Relaxed structures: Sr2CaMoO6

Hydrostatic pressure was applied to Sr2CaMoO6. The atoms and the lattice relaxed at each pressure.

Sr2CaMoO6 (Fm-3m), unstable to distortion according to a learned potential, relaxed in PBEsol (VASP):
{"group": "Fm-3m", "cell": {"a": 8.223}, "sites": [["Ca", "4a", 0, 0, 0], ["Mo", "4b", 0, 0, 0.5], ["O", "24e", 0, 0, 0.2683], ["Sr", "8c", 0.25, 0.25, 0.25]]}

Sr2CaMoO6 (Fm-3m), at 2 GPa, relaxed in PBEsol (VASP):
{"group": "Fm-3m", "cell": {"a": 8.182}, "sites": [["Ca", "4a", 0, 0, 0], ["Mo", "4b", 0, 0, 0.5], ["O", "24e", 0, 0, 0.2677], ["Sr", "8c", 0.25, 0.25, 0.25]]}

Sr2CaMoO6 (Fm-3m), at 4 GPa, relaxed in PBEsol (VASP):
{"group": "Fm-3m", "cell": {"a": 8.143}, "sites": [["Ca", "4a", 0, 0, 0], ["Mo", "4b", 0, 0, 0.5], ["O", "24e", 0, 0, 0.2673], ["Sr", "8c", 0.25, 0.25, 0.25]]}

Sr2CaMoO6 (Fm-3m), at 6 GPa, relaxed in PBEsol (VASP):
{"group": "Fm-3m", "cell": {"a": 8.107}, "sites": [["Ca", "4a", 0, 0, 0], ["Mo", "4b", 0, 0, 0.5], ["O", "24e", 0, 0, 0.2668], ["Sr", "8c", 0.25, 0.25, 0.25]]}

Sr2CaMoO6 (Fm-3m), at 8 GPa, relaxed in PBEsol (VASP):
{"group": "Fm-3m", "cell": {"a": 8.072}, "sites": [["Ca", "4a", 0, 0, 0], ["Mo", "4b", 0, 0, 0.5], ["O", "24e", 0, 0, 0.2664], ["Sr", "8c", 0.25, 0.25, 0.25]]}
